Crystal record: PbRu2NbO6 (P4/mmm)

PbRu2NbO6 was derived from PbTi2SnO6 (P4/mmm; itself made from PbTiO3 by substitution) by replacing Ti by Ru, then replacing Sn by Nb.

How was it computed?
Structure relaxed by PBEsol in our DFT code. Also run on that structure: the hybrid HSE06 (our DFT code). Relaxed separately: the machine-learned potential MACE-MPA-0.

Computing times, on virtual CPUs of a shared Intel Xeon (Granite Rapids) server
Method | k-points | One run
PBEsol (our DFT code) | 8×8×4 | 2.3 min on 1 CPU
r2SCAN (our DFT code) | 8×8×4 | 88 s on 2 CPUs
HSE06 (our DFT code) | 5×5×2 | 2.5 min on 2 CPUs
MACE-MPA-0 | n/a | under 1 s on 1 CPU
One run is the wall time to compute the 10-atom cell from scratch, at fixed geometry with those k-points, plus any analysis of its bands, orbitals and charges, which differs between methods.

A machine-learned potential finds that this structure, once disturbed, distorts and gains at least 388 meV per atom. The density of states is a broadened average over interpolated bands, and can be 20% or more from the value at the Fermi level itself. The spins were started parallel, and another order may lie lower.

Where are the atoms?
data_PbRu2NbO6
_symmetry_space_group_name_H-M 'P4/mmm'
_symmetry_Int_Tables_number 123
_cell_length_a 3.802
_cell_length_b 3.802
_cell_length_c 7.924
_cell_angle_alpha 90
_cell_angle_beta 90
_cell_angle_gamma 90
loop_
_atom_site_label
_atom_site_fract_x
_atom_site_fract_y
_atom_site_fract_z
O1 0.5 0.5 0
O2 0 0.5 0.3169
O3 0.5 0.5 0.5
Ru1 0.5 0.5 0.2572
Nb1 0 0 0.5
Pb1 0 0 0

What does the calculation predict?
Property | PBEsol | HSE06 | MACE-MPA-0
Formation energy (eV/atom) | −0.899 | n/a | −0.962
Spin moment per atom (μB) | 0.00 | 0.10 | n/a
Volume per atom (Å³) | 11.46 | n/a | 12.12
Density of states at E_F (states/eV per atom) | 0.71 | n/a | n/a
Highest phonon at Γ (cm⁻¹) | 734 | n/a | 858

It has no band gap in PBEsol, and the states at the Fermi level are mainly Ru d and Nb d. In VASP, PBEsol gives a density of states at E_F of 0.80 states/eV per atom.

What is known of its stability?
At 0 K, PBEsol finds it unstable, with imaginary vibration at the zone centre (down to 311i cm⁻¹).